Relaxed structures: MgScPt

Films of MgScPt with (001) faces were cut to different thicknesses. Each has the bulk's composition, and bare surfaces. Indices refer to the conventional cell of the ordered crystal (Pnma). The in-plane lattice was held at the bulk's, and all atoms relaxed.

MgScPt (Pnma), relaxed in r2SCAN+SOC:
{"group": "Pnma", "cell": {"a": 6.661, "b": 4.107, "c": 8.276}, "sites": [["Mg", "4c", 0.1385, 0.25, 0.4399], ["Pt", "4c", 0.2377, 0.25, 0.1264], ["Sc", "4c", 0.035, 0.25, 0.8301]]}

The (001) surface of MgScPt (Pnma), 4.1 Å film, relaxed in r2SCAN:
6
Lattice="6.6676 0 0 0 4.1101 0 0 0 15.8244" pbc="T T F"
Mg 0.666 1.028 6.52
Sc 3.941 3.083 6.814
Pt 5.094 1.028 7.922
Pt 1.573 3.083 7.902
Sc 2.727 1.028 9.011
Mg 6.001 3.083 9.304

The (001) surface of MgScPt (Pnma), 4.1 Å film, relaxed in PBEsol:
6
Lattice="6.6022 0 0 0 4.0921 0 0 0 15.8244" pbc="T T F"
Mg 0.699 1.023 6.494
Sc 3.894 3.069 6.813
Pt 5.052 1.023 7.901
Pt 1.55 3.069 7.924
Sc 2.709 1.023 9.012
Mg 5.903 3.069 9.33

The (001) surface of MgScPt (Pnma), 4.1 Å film, relaxed in r2SCAN+SOC:
6
Lattice="6.6618 0 0 0 4.1069 0 0 0 15.8244" pbc="T T F"
Mg 0.662 1.027 6.516
Sc 3.941 3.08 6.824
Pt 5.098 1.027 7.931
Pt 1.563 3.08 7.894
Sc 2.721 1.027 9.001
Mg 6 3.08 9.308

The (001) surface of MgScPt (Pnma), 8.3 Å film, relaxed in r2SCAN:
12
Lattice="6.6676 0 0 0 4.1101 0 0 0 19.9585" pbc="T T F"
Sc 3.259 3.083 6.636
Pt 4.808 1.028 7.096
Mg 0.882 1.028 7.299
Mg 5.767 3.083 8.472
Pt 1.759 3.083 8.859
Sc 3.527 1.028 9.347
Sc 0.194 1.028 10.611
Pt 5.093 3.083 11.1
Mg 2.434 3.083 11.486
Mg 4.216 1.028 12.659
Pt 1.474 1.028 12.863
Sc 6.593 3.083 13.322

The (001) surface of MgScPt (Pnma), 8.3 Å film, relaxed in PBEsol:
12
Lattice="6.6022 0 0 0 4.0921 0 0 0 19.9585" pbc="T T F"
Sc 3.215 3.069 6.651
Pt 4.745 1.023 7.097
Mg 0.881 1.023 7.285
Mg 5.708 3.069 8.469
Pt 1.753 3.069 8.873
Sc 3.505 1.023 9.36
Sc 0.204 1.023 10.598
Pt 5.054 3.069 11.085
Mg 2.407 3.069 11.489
Mg 4.182 1.023 12.673
Pt 1.444 1.023 12.862
Sc 6.516 3.069 13.308

The (001) surface of MgScPt (Pnma), 8.3 Å film, relaxed in r2SCAN+SOC:
12
Lattice="6.6618 0 0 0 4.1069 0 0 0 19.9585" pbc="T T F"
Sc 3.261 3.08 6.651
Pt 4.81 1.027 7.1
Mg 0.88 1.027 7.305
Mg 5.762 3.08 8.472
Pt 1.75 3.08 8.865
Sc 3.522 1.027 9.35
Sc 0.191 1.027 10.609
Pt 5.081 3.08 11.094
Mg 2.431 3.08 11.486
Mg 4.211 1.027 12.653
Pt 1.479 1.027 12.858
Sc 6.592 3.08 13.307

The (001) surface of MgScPt (Pnma), 12.4 Å film, relaxed in r2SCAN:
18
Lattice="6.6676 0 0 0 4.1101 0 0 0 24.0926" pbc="T T F"
Sc 3.309 3.083 6.647
Pt 4.856 1.028 7.086
Mg 0.931 1.028 7.294
Mg 5.831 3.083 8.452
Pt 1.797 3.083 8.86
Sc 3.574 1.028 9.342
Sc 0.224 1.028 10.652
Pt 5.102 3.083 11.036
Mg 2.406 3.083 11.516
Mg 4.262 1.028 12.576
Pt 1.566 1.028 13.057
Sc 6.443 3.083 13.441
Sc 3.093 3.083 14.75
Pt 4.871 1.028 15.232
Mg 0.837 1.028 15.64
Mg 5.736 3.083 16.798
Pt 1.812 3.083 17.007
Sc 3.359 1.028 17.446

The (001) surface of MgScPt (Pnma), 12.4 Å film, relaxed in PBEsol:
18
Lattice="6.6022 0 0 0 4.0921 0 0 0 24.0926" pbc="T T F"
Sc 3.27 3.069 6.663
Pt 4.797 1.023 7.096
Mg 0.931 1.023 7.293
Mg 5.77 3.069 8.462
Pt 1.794 3.069 8.878
Sc 3.552 1.023 9.362
Sc 0.233 1.023 10.649
Pt 5.065 3.069 11.035
Mg 2.375 3.069 11.521
Mg 4.227 1.023 12.572
Pt 1.537 1.023 13.057
Sc 6.369 3.069 13.443
Sc 3.05 3.069 14.73
Pt 4.808 1.023 15.215
Mg 0.832 1.023 15.631
Mg 5.671 3.069 16.8
Pt 1.806 3.069 16.997
Sc 3.332 1.023 17.429

The (001) surface of MgScPt (Pnma), 12.4 Å film, relaxed in r2SCAN+SOC:
18
Lattice="6.6618 0 0 0 4.1069 0 0 0 24.0926" pbc="T T F"
Sc 3.309 3.08 6.665
Pt 4.856 1.027 7.093
Mg 0.93 1.027 7.313
Mg 5.825 3.08 8.456
Pt 1.79 3.08 8.873
Sc 3.573 1.027 9.351
Sc 0.224 1.027 10.655
Pt 5.092 3.08 11.033
Mg 2.402 3.08 11.521
Mg 4.26 1.027 12.572
Pt 1.57 1.027 13.06
Sc 6.437 3.08 13.437
Sc 3.089 3.08 14.741
Pt 4.872 1.027 15.22
Mg 0.837 1.027 15.636
Mg 5.732 3.08 16.779
Pt 1.806 3.08 17
Sc 3.352 1.027 17.427

The (001) surface of MgScPt (Pnma), 16.5 Å film, relaxed in r2SCAN:
24
Lattice="6.6676 0 0 0 4.1101 0 0 0 28.2266" pbc="T T F"
Sc 3.282 3.083 6.648
Pt 4.825 1.028 7.084
Mg 0.9 1.028 7.294
Mg 5.801 3.083 8.447
Pt 1.763 3.083 8.855
Sc 3.545 1.028 9.347
Sc 0.205 1.028 10.65
Pt 5.085 3.083 11.022
Mg 2.383 3.083 11.517
Mg 4.233 1.028 12.554
Pt 1.561 1.028 13.062
Sc 6.423 3.083 13.45
Sc 3.089 3.083 14.777
Pt 4.895 1.028 15.164
Mg 0.899 1.028 15.672
Mg 5.717 3.083 16.71
Pt 1.751 3.083 17.204
Sc 3.539 1.028 17.576
Sc 0.211 1.028 18.88
Pt 5.097 3.083 19.372
Mg 2.467 3.083 19.78
Mg 4.234 1.028 20.932
Pt 1.492 1.028 21.143
Sc 6.615 3.083 21.579

The (001) surface of MgScPt (Pnma), 16.5 Å film, relaxed in PBEsol:
24
Lattice="6.6022 0 0 0 4.0921 0 0 0 28.2266" pbc="T T F"
Sc 3.241 3.069 6.672
Pt 4.766 1.023 7.099
Mg 0.9 1.023 7.3
Mg 5.741 3.069 8.461
Pt 1.76 3.069 8.882
Sc 3.523 1.023 9.372
Sc 0.214 1.023 10.655
Pt 5.045 3.069 11.027
Mg 2.351 3.069 11.53
Mg 4.197 1.023 12.558
Pt 1.528 1.023 13.07
Sc 6.346 3.069 13.458
Sc 3.045 3.069 14.768
Pt 4.829 1.023 15.157
Mg 0.896 1.023 15.668
Mg 5.652 3.069 16.697
Pt 1.744 3.069 17.2
Sc 3.515 1.023 17.572
Sc 0.222 1.023 18.854
Pt 5.061 3.069 19.345
Mg 2.44 3.069 19.766
Mg 4.201 1.023 20.927
Pt 1.465 1.023 21.127
Sc 6.542 3.069 21.555

The (001) surface of MgScPt (Pnma), 16.5 Å film, relaxed in r2SCAN+SOC:
24
Lattice="6.6618 0 0 0 4.1069 0 0 0 28.2266" pbc="T T F"
Sc 3.275 3.08 6.672
Pt 4.822 1.027 7.092
Mg 0.896 1.027 7.317
Mg 5.793 3.08 8.452
Pt 1.752 3.08 8.876
Sc 3.542 1.027 9.357
Sc 0.209 1.027 10.659
Pt 5.078 3.08 11.022
Mg 2.383 3.08 11.527
Mg 4.234 1.027 12.554
Pt 1.569 1.027 13.071
Sc 6.419 3.08 13.452
Sc 3.088 3.08 14.775
Pt 4.9 1.027 15.155
Mg 0.903 1.027 15.673
Mg 5.713 3.08 16.7
Pt 1.747 3.08 17.204
Sc 3.54 1.027 17.568
Sc 0.211 1.027 18.87
Pt 5.083 3.08 19.35
Mg 2.462 3.08 19.775
Mg 4.227 1.027 20.91
Pt 1.491 1.027 21.134
Sc 6.606 3.08 21.555
